Computed properties of Al5NAs4 (Imm2)

This crystal was built from Ga5NAs4 (Imm2; itself made from GaAs by substitution) by replacing Ga by Al.

Method
The geometry is from r2SCAN (our DFT code, 500 eV cutoff) under symmetry constraints. Values from the hybrid HSE06 (our DFT code), PBEsol (our DFT code) and the machine-learned potential PET-OMat-S follow a separate relaxation.

Computing times, on virtual CPUs of a shared AMD EPYC server
Method | k-points | One run
r2SCAN (our DFT code) | 8×8×8 | 2.7 min on 1 CPU
PBEsol (our DFT code) | 8×8×8 | 1.7 min on 1 CPU
TM (VASP) | 8×8×8 | not given
HSE06 (our DFT code) | 8×8×8 | 89 s on 12 CPUs
PET-OMat-S | n/a | under 1 s on 1 CPU
One run is the wall time to compute the 10-atom cell from scratch, at fixed geometry with those k-points, plus any analysis of its bands, orbitals and charges, which differs between methods.

The density of states is a broadened average over interpolated bands, and can be 20% or more from the value at the Fermi level itself.

Structure
The crystal is orthorhombic (Imm2). Its primitive cell in extended XYZ format, in Å:
10
Lattice="-3.8262 0 0 0 0 -5.3253 1.9131 -9.6941 -2.6627" pbc="T T T"
N -1.913 0 -3.929
Al 0 0 -4.922
Al -1.913 -1.548 -2.8
Al 0 -3.889 -5.44
Al -1.913 -5.805 -2.777
Al 0 -8.146 -5.462
As 0 -1.767 -1.311
As -1.913 -3.707 -3.997
As 0 -5.987 -6.659
As -1.913 -7.927 -3.974

Properties
Property | r2SCAN | HSE06 | PBEsol | PET-OMat-S
Band gap (eV) | 0.33 | 0.55 | 0.00 | n/a
Formation energy (eV/atom) | −0.648 | −0.617 | −0.484 | −0.512
Volume per atom (Å³) | 19.75 | 19.74 | 19.67 | 20.24
Bulk modulus (GPa) | n/a | n/a | 82 | 76
Density of states at E_F (states/eV per atom) | n/a | n/a | 0.02 | n/a
Shear modulus (GPa) | n/a | n/a | 44 | 42
Debye temperature from elasticity (K) | n/a | n/a | 418 | 411

In r2SCAN the valence edge is mainly As p; the conduction edge is mainly Al p and Al s. r2SCAN in our DFT code has no result, as its electronic state failed the program's own checks.

Stability
At 0 K, r2SCAN finds no imaginary vibration at the zone centre.